Relaxed structures: CrTaSe4

One point defect at a time was put into CrTaSe4: Ta vacancy; F interstitial. The perfect cell has 24 atoms. Its lattice was held, and the atoms relaxed.

A neutral Ta vacancy in CrTaSe4 (P-6m2), 24-atom cell, relaxed in rev-vdW-DF2 (VASP) (doubtful):
{"group": "P-6m2", "cell": {"a": 6.672, "c": 12.739}, "sites": [["Cr", "1f", "2/3", "1/3", 0.5], ["Cr", "3k", 0.1669, 0.3337, 0.5], ["Se", "2g", 0, 0, 0.38], ["Se", "2i", "2/3", "1/3", 0.1299], ["Se", "6n", 0.1669, 0.3339, 0.1357], ["Se", "6n", 0.5002, 0.0004, 0.3796], ["Ta", "3j", 0.0151, 0.5076, 0]]}

A neutral F interstitial in CrTaSe4 (P-6m2), 24-atom cell, spin-polarized, relaxed in rev-vdW-DF2 (VASP) (doubtful):
{"group": "P-6m2", "cell": {"a": 6.672, "c": 12.739}, "sites": [["Cr", "1f", "2/3", "1/3", 0.5], ["Cr", "3k", 0.1665, 0.3331, 0.5], ["F", "1c", "1/3", "2/3", 0], ["Se", "2g", 0, 0, 0.3796], ["Se", "2i", "2/3", "1/3", 0.1415], ["Se", "6n", 0.0004, 0.5002, 0.3799], ["Se", "6n", 0.1614, 0.3228, 0.1388], ["Ta", "1a", 0, 0, 0], ["Ta", "3j", 0.5108, 0.0217, 0]]}
